Relaxed structures: Sn5SiGe6

In Sn5SiGe6, one Sn atom in 10 (next to 3 Ge and 1 Sn) was replaced by Ga, Pb or Bi. All runs used one cell of 24 atoms, in which the atoms and the lattice relaxed.

Sn5SiGe6 (P1), relaxed in r2SCAN:
24
Lattice="-0.0019 8.5308 -0.0007 2.4664 -4.2654 -6.9887 -11.1233 2.1351 -0.0102" pbc="T T T"
Ge -8.583 2.135 -6.92
Ge -8.584 6.401 -6.92
Ge -6.213 2.134 -6.121
Ge -6.214 6.4 -6.122
Sn -1.507 0.001 -5.797
Sn -1.508 4.266 -5.797
Ge 0.994 0 -5.016
Ge 0.993 4.266 -5.017
Ge -5.858 0.002 -4.699
Ge -5.859 4.267 -4.7
Sn -3.355 0.001 -3.734
Sn -3.356 4.266 -3.734
Sn -9.811 0.003 -3.541
Sn -9.812 4.268 -3.541
Ge -7.359 0.002 -2.613
Ge -7.36 4.267 -2.613
Si -2.944 2.133 -2.318
Si -2.945 6.399 -2.319
Sn -0.495 2.133 -1.381
Sn -0.496 6.398 -1.381
Ge -7.134 2.135 -1.206
Ge -7.135 6.4 -1.206
Sn -4.627 2.134 -0.401
Sn -4.628 6.399 -0.401

Ga substituting for Sn (next to 3 Ge and 1 Sn) in Sn5SiGe6 (P1), 1 in 10, relaxed in r2SCAN:
24
Lattice="0.0017 8.4314 -0.0011 2.4423 -4.2143 -6.9441 -11.0757 2.1056 -0.0292" pbc="T T T"
Ge -8.58 2.136 -6.883
Ge -8.581 6.294 -6.884
Ge -6.215 -2.099 -6.102
Ge -6.208 2.099 -6.102
Sn -1.465 -0.006 -5.737
Sn -1.455 4.221 -5.733
Ge 1.015 -0.114 -4.908
Ge 1.02 4.331 -4.907
Ge -5.877 -0.001 -4.667
Ge -5.857 4.216 -4.688
Sn -3.375 -0.006 -3.723
Sn -3.365 4.221 -3.722
Sn -9.794 4.215 -3.572
Ga -9.755 -0.002 -3.535
Ge -7.464 -0.003 -2.661
Ge -7.351 4.217 -2.611
Si -2.91 2.107 -2.303
Si -2.87 6.325 -2.302
Sn -0.38 6.323 -1.484
Sn -0.471 2.108 -1.358
Ge -7.141 2.085 -1.234
Ge -7.118 6.344 -1.228
Sn -4.639 2.101 -0.423
Sn -4.601 6.326 -0.426

Ga substituting for Sn (next to 3 Ge and 1 Sn) in Sn5SiGe6 (P1), 1 in 10, relaxed in PBEsol:
24
Lattice="0.0021 8.4097 -0.0007 2.4369 -4.2036 -6.9278 -11.0486 2.0997 -0.0279" pbc="T T T"
Ge -8.554 2.133 -6.868
Ge -8.556 6.274 -6.869
Ge -6.193 -2.094 -6.085
Ge -6.185 2.093 -6.085
Sn -1.456 -0.005 -5.722
Sn -1.446 4.208 -5.717
Ge 1.019 -0.118 -4.894
Ge 1.024 4.324 -4.892
Ge -5.866 -0.001 -4.656
Ge -5.849 4.204 -4.678
Sn -3.369 -0.005 -3.716
Sn -3.361 4.21 -3.716
Sn -9.773 4.203 -3.56
Ga -9.731 -0.002 -3.518
Ge -7.441 -0.004 -2.653
Ge -7.329 4.206 -2.602
Si -2.902 2.102 -2.297
Si -2.863 6.308 -2.298
Sn -0.383 6.307 -1.484
Sn -0.472 2.103 -1.353
Ge -7.13 2.078 -1.231
Ge -7.107 6.328 -1.225
Sn -4.632 2.096 -0.422
Sn -4.595 6.31 -0.426

Pb substituting for Sn (next to 3 Ge and 1 Sn) in Sn5SiGe6 (P1), 1 in 10, relaxed in r2SCAN:
24
Lattice="-0.0022 8.5504 -0.0032 2.4735 -4.2732 -7.0075 -11.1556 2.1405 -0.0111" pbc="T T T"
Ge -8.606 2.14 -6.943
Ge -8.606 6.42 -6.944
Ge -6.232 2.143 -6.139
Ge -6.227 6.414 -6.14
Sn -1.509 0.012 -5.814
Sn -1.521 4.27 -5.825
Ge 0.993 0.031 -5.055
Ge 0.985 4.246 -5.059
Ge -5.864 0.005 -4.714
Ge -5.872 4.278 -4.712
Sn -3.357 0.003 -3.745
Sn -3.362 4.275 -3.746
Sn -9.837 4.28 -3.556
Pb -9.852 0.004 -3.535
Ge -7.339 0.004 -2.606
Ge -7.381 4.276 -2.625
Si -2.949 2.14 -2.325
Si -2.972 6.414 -2.324
Sn -0.493 2.137 -1.391
Sn -0.538 6.413 -1.352
Ge -7.141 2.146 -1.204
Ge -7.162 6.411 -1.211
Sn -4.629 2.145 -0.398
Sn -4.66 6.408 -0.408

Pb substituting for Sn (next to 3 Ge and 1 Sn) in Sn5SiGe6 (P1), 1 in 10, relaxed in PBEsol:
24
Lattice="-0.0028 8.51 -0.0058 2.4704 -4.2511 -6.9885 -11.1539 2.1311 -0.0164" pbc="T T T"
Ge -8.597 2.131 -6.935
Ge -8.597 6.393 -6.937
Ge -6.229 2.135 -6.127
Ge -6.225 6.384 -6.13
Sn -1.502 0.017 -5.793
Sn -1.515 4.251 -5.808
Ge 0.988 4.229 -5.051
Ge 0.997 0.033 -5.046
Ge -5.867 0.006 -4.707
Ge -5.875 4.261 -4.705
Sn -3.364 0.004 -3.742
Sn -3.369 4.255 -3.745
Pb -9.852 0.008 -3.52
Sn -9.836 4.263 -3.546
Ge -7.335 0.006 -2.604
Ge -7.378 4.257 -2.624
Si -2.951 2.131 -2.319
Si -2.974 6.384 -2.321
Sn -0.501 2.126 -1.393
Sn -0.549 6.382 -1.351
Ge -7.146 2.137 -1.203
Ge -7.17 6.383 -1.213
Sn -4.637 2.136 -0.403
Sn -4.671 6.377 -0.417

Bi substituting for Sn (next to 3 Ge and 1 Sn) in Sn5SiGe6 (P1), 1 in 10, relaxed in r2SCAN:
24
Lattice="-0.0014 8.6175 -0.0025 2.4874 -4.3071 -7.0456 -11.1343 2.1562 0.0191" pbc="T T T"
Ge -8.537 -2.127 -6.945
Ge -8.54 2.132 -6.945
Ge -6.171 2.163 -6.133
Ge -6.169 6.459 -6.135
Sn -1.537 0.001 -5.855
Sn -1.531 4.314 -5.856
Ge 0.984 0.08 -5.113
Ge 0.99 4.233 -5.11
Ge -5.858 0.002 -4.74
Ge -5.858 4.311 -4.724
Sn -3.353 4.306 -3.75
Sn -3.358 0.005 -3.747
Bi -9.813 0.006 -3.528
Sn -9.784 4.31 -3.514
Ge -7.241 0.002 -2.574
Ge -7.32 4.31 -2.611
Si -2.949 2.156 -2.337
Si -2.963 6.464 -2.342
Sn -0.499 2.153 -1.397
Sn -0.56 6.462 -1.285
Ge -7.159 2.169 -1.199
Ge -7.166 6.451 -1.2
Sn -4.634 2.154 -0.406
Sn -4.643 6.466 -0.402

Bi substituting for Sn (next to 3 Ge and 1 Sn) in Sn5SiGe6 (P1), 1 in 10, relaxed in PBEsol:
24
Lattice="-0.0024 8.586 -0.0012 2.4788 -4.2927 -7.0197 -11.1152 2.1496 0.0119" pbc="T T T"
Ge -8.519 -2.114 -6.931
Ge -8.522 2.119 -6.93
Ge -6.16 2.155 -6.115
Ge -6.159 6.435 -6.118
Sn -1.534 0.001 -5.834
Sn -1.523 4.298 -5.834
Ge 0.982 0.079 -5.095
Ge 0.991 4.217 -5.089
Ge -5.85 0.001 -4.73
Ge -5.85 4.296 -4.713
Sn -3.356 0.005 -3.738
Sn -3.351 4.29 -3.744
Bi -9.805 0.008 -3.512
Sn -9.769 4.294 -3.502
Ge -7.231 0.002 -2.569
Ge -7.306 4.294 -2.604
Si -2.951 2.149 -2.332
Si -2.963 6.44 -2.337
Sn -0.51 2.146 -1.397
Sn -0.572 6.438 -1.271
Ge -7.15 2.161 -1.198
Ge -7.158 6.427 -1.2
Sn -4.632 2.146 -0.407
Sn -4.641 6.445 -0.404
